Relaxed structures: In4NPAs2

In In4NPAs2, every In atom was replaced by Al or Ga. Each began in the structure of In4NPAs2, and the atoms and the lattice relaxed within its symmetry.

In4NPAs2 (P-42m), relaxed in mBEEF (VASP):
{"group": "P-42m", "cell": {"a": 5.799, "c": 5.76}, "sites": [["As", "2f", 0, 0.5, 0.5], ["In", "4n", 0.229, 0.229, 0.779], ["N", "1a", 0, 0, 0], ["P", "1d", 0.5, 0.5, 0]]}

In4NPAs2 (P-42m), relaxed in r2SCAN+D3(BJ) (VASP):
{"group": "P-42m", "cell": {"a": 5.744, "c": 5.761}, "sites": [["As", "2f", 0, 0.5, 0.5], ["In", "4n", 0.2283, 0.2283, 0.7794], ["N", "1a", 0, 0, 0], ["P", "1d", 0.5, 0.5, 0]]}

In4NPAs2 (P-42m), relaxed in HSE12s (our DFT code):
{"group": "P-42m", "cell": {"a": 5.75, "c": 5.767}, "sites": [["As", "2f", 0, 0.5, 0.5], ["In", "4n", 0.2275, 0.2275, 0.78], ["N", "1a", 0, 0, 0], ["P", "1d", 0.5, 0.5, 0]]}

Al4NPAs2 (P-42m), relaxed in r2SCAN (our DFT code):
{"group": "P-42m", "cell": {"a": 5.278, "c": 5.285}, "sites": [["Al", "4n", 0.2221, 0.2221, 0.7855], ["As", "2f", 0, 0.5, 0.5], ["N", "1a", 0, 0, 0], ["P", "1d", 0.5, 0.5, 0]]}

Al4NPAs2 (P-42m), relaxed in mBEEF (VASP):
{"group": "P-42m", "cell": {"a": 5.268, "c": 5.274}, "sites": [["Al", "4n", 0.2225, 0.2225, 0.7855], ["As", "2f", 0, 0.5, 0.5], ["N", "1a", 0, 0, 0], ["P", "1d", 0.5, 0.5, 0]]}

Al4NPAs2 (P-42m), relaxed in r2SCAN+D3(BJ) (VASP):
{"group": "P-42m", "cell": {"a": 5.253, "c": 5.26}, "sites": [["Al", "4n", 0.222, 0.222, 0.7859], ["As", "2f", 0, 0.5, 0.5], ["N", "1a", 0, 0, 0], ["P", "1d", 0.5, 0.5, 0]]}

Al4NPAs2 (P-42m), relaxed in HSE12s (our DFT code):
{"group": "P-42m", "cell": {"a": 5.266, "c": 5.274}, "sites": [["Al", "4n", 0.2214, 0.2214, 0.7864], ["As", "2f", 0, 0.5, 0.5], ["N", "1a", 0, 0, 0], ["P", "1d", 0.5, 0.5, 0]]}

Al4NPAs2 (P-42m), relaxed in LDA (CP2K):
{"group": "P-42m", "cell": {"a": 5.231, "c": 5.245}, "sites": [["Al", "4n", 0.222, 0.222, 0.7861], ["As", "2f", 0, 0.5, 0.5], ["N", "1a", 0, 0, 0], ["P", "1d", 0.5, 0.5, 0]]}

Ga4NPAs2 (P-42m), relaxed in r2SCAN (our DFT code):
{"group": "P-42m", "cell": {"a": 5.315, "c": 5.33}, "sites": [["As", "2f", 0, 0.5, 0.5], ["Ga", "4n", 0.227, 0.227, 0.7809], ["N", "1a", 0, 0, 0], ["P", "1d", 0.5, 0.5, 0]]}

Ga4NPAs2 (P-42m), relaxed in mBEEF (VASP):
{"group": "P-42m", "cell": {"a": 5.289, "c": 5.421}, "sites": [["As", "2f", 0, 0.5, 0.5], ["Ga", "4n", 0.2262, 0.2262, 0.7813], ["N", "1a", 0, 0, 0], ["P", "1d", 0.5, 0.5, 0]]}

Ga4NPAs2 (P-42m), relaxed in HSE06 (our DFT code):
{"group": "P-42m", "cell": {"a": 5.323, "c": 5.336}, "sites": [["As", "2f", 0, 0.5, 0.5], ["Ga", "4n", 0.2265, 0.2265, 0.7814], ["N", "1a", 0, 0, 0], ["P", "1d", 0.5, 0.5, 0]]}

Ga4NPAs2 (P-42m), relaxed in HSE12s (our DFT code):
{"group": "P-42m", "cell": {"a": 5.313, "c": 5.326}, "sites": [["As", "2f", 0, 0.5, 0.5], ["Ga", "4n", 0.2261, 0.2261, 0.7817], ["N", "1a", 0, 0, 0], ["P", "1d", 0.5, 0.5, 0]]}

Ga4NPAs2 (P-42m), relaxed in LDA (CP2K):
{"group": "P-42m", "cell": {"a": 5.272, "c": 5.299}, "sites": [["As", "2f", 0, 0.5, 0.5], ["Ga", "4n", 0.227, 0.227, 0.7815], ["N", "1a", 0, 0, 0], ["P", "1d", 0.5, 0.5, 0]]}
